Relaxed structures: CdHgZnTe3

Films of CdHgZnTe3 with (11-20) faces were cut to different thicknesses. Each has the bulk's composition, and bare surfaces. Indices refer to the conventional cell of the ordered crystal (P3m1). The in-plane lattice was held at the bulk's, and all atoms relaxed.

The (11-20) surface of CdHgZnTe3 (P3m1), 4.5 Å film, relaxed in PBEsol (GPAW):
12
Lattice="11.0046 0 0 0 7.7747 0 0 0 15.2492" pbc="T T F"
Te 9.934 1.516 6.174
Te 6.172 6.613 6.181
Te 2.748 4.099 6.422
Hg 7.398 1.103 7.226
Cd 0.162 3.698 7.333
Zn 3.849 6.295 7.263
Cd 0.162 7.586 7.916
Zn 3.849 2.407 7.986
Hg 7.398 4.99 8.023
Te 2.748 0.212 8.827
Te 6.172 2.726 9.068
Te 9.934 5.403 9.075

The (11-20) surface of CdHgZnTe3 (P3m1), 6.7 Å film, relaxed in PBEsol (GPAW):
18
Lattice="11.0046 0 0 0 7.7747 0 0 0 17.4985" pbc="T T F"
Te 6.234 6.453 6.235
Te 10.144 1.28 6.253
Te 2.877 3.949 6.482
Hg 7.487 1.044 6.924
Cd 0.188 3.7 7.014
Zn 3.82 6.273 7.107
Te 2.754 0.208 8.749
Cd 10.91 0.236 8.749
Te 6.214 2.716 8.749
Zn 3.571 2.797 8.749
Te 9.867 5.388 8.749
Hg 6.975 5.453 8.749
Zn 3.82 6.273 10.391
Cd 0.188 3.7 10.484
Hg 7.487 1.044 10.574
Te 2.877 3.949 11.017
Te 10.144 1.28 11.246
Te 6.234 6.453 11.264

The (11-20) surface of CdHgZnTe3 (P3m1), 9.0 Å film, relaxed in PBEsol (GPAW):
24
Lattice="11.0046 0 0 0 7.7747 0 0 0 19.7477" pbc="T T F"
Te 6.203 6.504 6.146
Te 10.094 1.306 6.169
Te 2.9 3.938 6.504
Hg 7.482 1.025 7.026
Cd 0.239 3.611 7.132
Zn 3.864 6.241 7.205
Hg 7.162 5.285 8.446
Cd 10.971 0.143 8.536
Zn 3.615 2.702 8.686
Te 2.785 0.14 8.858
Te 6.243 2.663 8.876
Te 9.972 5.315 8.862
Te 9.972 1.428 10.886
Te 2.785 4.027 10.889
Te 6.243 6.551 10.871
Zn 3.615 6.59 11.062
Cd 10.971 4.031 11.212
Hg 7.162 1.398 11.301
Zn 3.864 2.353 12.543
Cd 0.239 7.498 12.615
Hg 7.482 4.913 12.722
Te 2.9 0.05 13.244
Te 6.203 2.617 13.602
Te 10.094 5.193 13.579
